Computed properties of CuInGa3 (P21/m)

The starting structure is a calculated one from the Alexandria database (agm005869188).

Method
Our DFT code relaxed the cell in r2SCAN, with our DFT code's soft PAW datasets, plane waves to 500 eV, Gaussian smearing of 0.1 eV. A copy was also relaxed with PBEsol (our DFT code) and the machine-learned potential PET-OMat-S.

Computing times, on virtual CPUs of a shared AMD EPYC server
Method | k-points | One run
r2SCAN (our DFT code) | 6×9×5 | 1.9 min on 1 CPU
r2SCAN (VASP) | 6×9×5 | not given
PBEsol (our DFT code) | 6×9×5 | 61 s on 1 CPU
r2SCAN+SOC (our DFT code) | 6×9×5 | 73 s on 4 CPUs
HSE06 (our DFT code) | 6×9×5 | 69 s on 8 CPUs
HSEsol (our DFT code) | 6×9×5 | 67 s on 8 CPUs
PET-OMat-S | n/a | under 1 s on 1 CPU
One run is the wall time to compute the 10-atom cell from scratch, at fixed geometry with those k-points, plus any analysis of its bands, orbitals and charges, which differs between methods.

The density of states is a broadened average over interpolated bands, and can be 20% or more from the value at the Fermi level itself.

Structure
The crystal is monoclinic (P21/m). Its primitive cell in extended XYZ format, in Å:
10
Lattice="6.3473 0 -0.0954 0 3.9383 0 -2.6436 0 7.1529" pbc="T T T"
Cu -0.629 2.954 1.786
Cu 4.333 0.985 5.272
Ga 1.779 2.954 2.376
Ga 1.924 0.985 4.681
Ga 2.914 2.954 6.343
Ga 0.79 0.985 0.714
Ga 4.057 2.954 3.642
Ga -0.353 0.985 3.416
In -0.092 2.954 6.028
In 3.796 0.985 1.03

Properties
Property | r2SCAN | PBEsol | PET-OMat-S
Formation energy (eV/atom) | 0.022 | −0.026 | −0.011
Volume per atom (Å³) | 17.78 | 17.57 | 18.79
Bulk modulus (GPa) | n/a | 69 | n/a
Density of states at E_F (states/eV per atom) | 0.30 | 0.33 | n/a
Highest phonon at Γ (cm⁻¹) | n/a | 211 | 189

It has no band gap in r2SCAN. It has none in HSE06 or HSEsol either.

Stability
At 0 K, PET-OMat-S finds almost no stiffness against one strain. In r2SCAN it is unstable against its elements.